Relaxed structures: CrFe4

Films of CrFe4 with (100) faces were cut to different thicknesses. Each has the bulk's composition, and bare surfaces. Indices refer to the conventional cell of the ordered crystal (C2/m). On the cubic axes of the simpler crystal in which Cr and Fe aren't told apart, (100) is of the type {211}. The in-plane lattice was held at the bulk's, and all atoms relaxed.

The (100) surface of CrFe4 (C2/m), 5.7 Å film, spin-polarized, relaxed in PBEsol (VASP):
5
Lattice="2.4134 0 0 0 3.949 0 0 0 17.5762" pbc="T T F"
Fe 0.156 0 6.582
Fe 1.614 1.974 7.627
Cr 0.796 0 8.788
Fe 2.392 1.974 9.949
Fe 1.437 0 10.994

The (100) surface of CrFe4 (C2/m), 11.4 Å film, spin-polarized, relaxed in PBEsol (VASP):
10
Lattice="2.4134 0 0 0 3.949 0 0 0 23.2976" pbc="T T F"
Fe 0.151 0 6.598
Fe 1.599 1.974 7.615
Cr 0.788 0 8.789
Fe 2.391 1.974 9.926
Fe 1.591 0 11.085
Fe 0.799 1.974 12.213
Fe 2.412 0 13.372
Cr 1.601 1.974 14.509
Fe 0.791 0 15.683
Fe 2.238 1.974 16.7

The (100) surface of CrFe4 (C2/m), 17.2 Å film, spin-polarized, relaxed in PBEsol (VASP):
15
Lattice="2.4134 0 0 0 3.949 0 0 0 29.019" pbc="T T F"
Fe 0.153 0 6.601
Fe 1.602 1.974 7.619
Cr 0.787 0 8.79
Fe 2.388 1.974 9.929
Fe 1.59 0 11.086
Fe 0.797 1.974 12.222
Fe 2.396 0 13.366
Cr 1.593 1.974 14.51
Fe 0.79 0 15.653
Fe 2.389 1.974 16.797
Fe 1.596 0 17.933
Fe 0.798 1.974 19.09
Cr 2.399 0 20.229
Fe 1.584 1.974 21.4
Fe 0.619 0 22.418
